Relaxed structures: MgFeF4

In MgFeF4, one F atom in 16 (next to 1 Fe and 2 Mg) was replaced by O or Cl. All runs used one cell of 24 atoms, in which the atoms and the lattice relaxed.

MgFeF4 (C2/c), spin-polarized, relaxed in PBEsol:
{"group": "C2/c", "cell": {"a": 6.909, "b": 10.876, "c": 4.947, "beta": 133.91}, "sites": [["F", "8f", 0.1919, 0.2028, 0.1944], ["F", "8f", 0.2337, 0.0453, 0.7932], ["Fe", "4e", 0, 0.3419, 0.75], ["Mg", "4e", 0, 0.0867, 0.25]]}

O substituting for F (next to 1 Fe and 2 Mg) in MgFeF4 (C2/c), 1 in 16, spin-polarized, relaxed in r2SCAN:
24
Lattice="-0.1288 -5.3481 -3.6054 -0.0111 5.3263 -3.5724 6.8271 0.0753 -0.0324" pbc="T T T"
F 4.359 -0.425 -6.452
F 0.58 -0.466 -6.2
Mg 5.875 0.955 -6.237
F 5.587 -2.261 -4.889
F 2.31 3.157 -4.702
F 2.705 0.547 -4.645
Mg 4.169 -0.905 -4.498
Fe 4.233 3.733 -4.464
Fe 0.486 -1.419 -4.407
F 2.555 -2.088 -4.284
O 5.87 0.307 -4.291
F 6.163 3.202 -4.257
F 0.489 -3.096 -2.955
F 4.05 2.199 -2.956
Fe 6 1.532 -2.889
Fe 2.445 -3.595 -2.75
F 1.137 -0.46 -2.764
Mg 2.538 1.006 -2.687
F 4.392 -3.096 -2.479
F 3.933 -0.458 -2.546
F 1.003 2.173 -2.455
F 6.167 0.498 -1.081
Mg 0.849 -0.923 -0.888
F 2.349 0.527 -0.746

O substituting for F (next to 1 Fe and 2 Mg) in MgFeF4 (C2/c), 1 in 16, spin-polarized, relaxed in PBEsol:
24
Lattice="-0.126 -5.3784 -3.6041 0.0276 5.3298 -3.5327 6.87 0.0981 -0.0724" pbc="T T T"
F 4.428 -0.456 -6.471
Mg 5.951 0.954 -6.257
F 0.616 -0.491 -6.152
F 5.645 -2.27 -4.872
F 2.773 0.555 -4.651
F 2.375 3.155 -4.66
Mg 4.212 -0.919 -4.497
Fe 0.468 -1.422 -4.368
Fe 4.303 3.699 -4.441
F 2.579 -2.099 -4.281
O 5.925 0.292 -4.3
F 6.237 3.225 -4.303
F 0.51 -3.111 -2.938
Fe 6.067 1.551 -2.934
F 4.105 2.208 -2.933
Fe 2.463 -3.584 -2.773
F 1.174 -0.461 -2.766
Mg 2.573 1.019 -2.682
F 4.41 -3.109 -2.504
F 3.969 -0.468 -2.534
F 1.021 2.177 -2.462
F 6.233 0.527 -1.116
Mg 0.861 -0.926 -0.884
F 2.36 0.546 -0.732

Cl substituting for F (next to 1 Fe and 2 Mg) in MgFeF4 (C2/c), 1 in 16, spin-polarized, relaxed in r2SCAN:
24
Lattice="-0.1247 -5.5715 -3.8023 -0.0457 5.4558 -3.6252 6.8547 0.0498 -0.0041" pbc="T T T"
Mg 5.803 0.914 -6.717
F 4.357 -0.582 -6.64
F 0.486 -0.662 -6.479
F 5.586 -2.302 -4.845
F 2.682 0.437 -4.766
F 2.265 3.152 -4.78
Mg 4.042 -1.059 -4.678
Fe 0.697 -1.641 -4.639
Fe 4.151 3.766 -4.595
F 2.591 -2.31 -4.452
Cl 6.016 0.455 -4.372
F 6.081 3.386 -4.373
F 0.527 -3.336 -3.149
Fe 2.435 -3.842 -2.861
F 4 2.225 -2.915
F 1.215 -0.628 -2.846
Mg 2.525 0.908 -2.762
F 3.912 -0.593 -2.697
F 4.36 -3.334 -2.635
Fe 5.968 1.971 -2.637
F 1.055 2.221 -2.475
F 6.23 0.54 -1.128
Mg 0.866 -0.958 -0.957
F 2.365 0.481 -0.782

Cl substituting for F (next to 1 Fe and 2 Mg) in MgFeF4 (C2/c), 1 in 16, spin-polarized, relaxed in PBEsol:
24
Lattice="-0.12 -5.5585 -3.7716 -0.0067 5.4447 -3.5996 6.8937 0.0714 -0.0455" pbc="T T T"
Mg 5.881 0.941 -6.7
F 4.43 -0.572 -6.638
F 0.505 -0.645 -6.417
F 5.638 -2.307 -4.842
F 2.736 0.451 -4.764
F 2.34 3.153 -4.754
Mg 4.071 -1.072 -4.682
Fe 0.686 -1.625 -4.588
Fe 4.224 3.754 -4.578
F 2.594 -2.302 -4.44
F 6.16 3.385 -4.393
Cl 6.06 0.447 -4.346
F 0.541 -3.314 -3.096
Fe 2.454 -3.805 -2.856
F 4.059 2.242 -2.897
F 1.248 -0.609 -2.842
Mg 2.571 0.931 -2.756
F 3.95 -0.586 -2.686
Fe 6.055 1.98 -2.681
F 4.381 -3.31 -2.644
F 1.089 2.247 -2.508
F 6.282 0.564 -1.173
Mg 0.88 -0.957 -0.95
F 2.367 0.501 -0.771
